Crystal record: Ge2H6O2Se (Cmcm)

Ge2H6O2Se was built from C2H6O2S (Cmcm) by replacing C by Ge, then replacing S by Se.

VASP relaxed the cell in HSE06+D3, with PBE PAW potentials (H, O, Ge_d, Se), a 520 eV cutoff, Gaussian smearing of 0.02 eV, 25% exact exchange screened at 0.2 1/Å, and energies, forces and stresses corrected to twice the k-points along each axis by r2SCAN's change. A copy was also relaxed with r2SCAN+D3(BJ) (our DFT code) and r2SCAN+D3(BJ)-ATM (our DFT code).

Computing times, on virtual CPUs of a shared AMD EPYC server
Method | k-points | One run
HSE06+D3 (VASP) | 3×3×2 | not given
r2SCAN+D3(BJ) (our DFT code) | 4×4×3 | 42 s on 1 CPU
r2SCAN+D3(BJ)-ATM (our DFT code) | 4×4×3 | 26 s on 1 CPU
HLE17 (VASP) | 4×4×3 | not given
HSE03 (our DFT code) | 3×3×2 | 1.7 min on 1 CPU
HSE06+BSE (VASP) | 5×5×3 | not given
One run is the wall time to compute the 22-atom cell from scratch, at fixed geometry with those k-points, plus any analysis of its bands, orbitals and charges, which differs between methods. Semilocal runs correct the energies, forces and stresses of HSE06+D3 (VASP) and HSE03 (our DFT code) for a coarse k-mesh, and a single run's time leaves them out. The time of a method with +BSE in its name includes its semilocal bands and screening, but not the run whose gap it borrows.

A machine-learned potential finds that this structure, once disturbed, distorts and gains at least 113 meV per atom. HSE06+D3 (VASP): In tests on layered crystals, this functional mostly had a layer's own lattice within 1%, but put the layers 2 to 3% too far apart. The HSE06+D3 k-mesh is coarse, which can put its gap about 0.05 eV off.

Property | HSE06+D3 | r2SCAN+D3(BJ) | r2SCAN+D3(BJ)-ATM
Band gap (eV) | 3.84 | 2.94 | 2.94
Formation energy (eV/atom) | n/a | −0.002 | −0.001
Volume per atom (Å³) | 14.33 | 13.68 | 13.82
Harmonic-mean electron mass (m_e) | 0.864 | n/a | n/a
Mean electronic permittivity | n/a | n/a | 3.31
Highest TO phonon at Γ (cm⁻¹) | n/a | n/a | 2226

In HSE06+D3 the gap is nearly direct; the valence edge is mainly O p and Ge p. rVV10 in our DFT code disagrees on the harmonic-mean electron mass, giving 0.494 m_e. Excitons were added by the Bethe-Salpeter equation (HSE06+BSE, in VASP), on r2SCAN bands moved rigidly to the gap of HSE06+D3. In tests, such excitons' binding energies lay 10 to 90% above those of published calculations. The ions are held still. In a polar crystal their screening weakens the real binding, at times severalfold if it is well under 1 eV. The equation's k-mesh and limited bands can put its refractive index 5% off, or 10% near the absorption edge. HSE06's gap is often 1 to 3 eV too narrow in a wide-gap crystal, and about 1 eV in a thin film, which puts the excitons too low by as much, and an index up to 15% too high. In HSE06+BSE, the lowest direct exciton's binding energy is 1.13 eV, the lowest bright exciton's energy is 2.75 eV and the mean refractive index at 589 nm is 2.11. The binding energy counts from the smallest direct gap, and that exciton is bright.

At 0 K, rVV10 in our DFT code finds it unstable, with imaginary vibration at the zone centre (down to 48i cm⁻¹).

The crystal is orthorhombic, Cmcm (No. 63), with a = 7.628 Å, b = 9.518 Å, c = 8.687 Å. Its sites are H 8f (0, 0.194, 0.612), 16h (0.166, 0.378, 0.051); Ge 8f (0, 0.294, 0.024); O 8g (0.181, 0.043, 1/4); Se 4c (0, 0.138, 1/4). Ge has 3 H at 1.51 to 1.52 Å.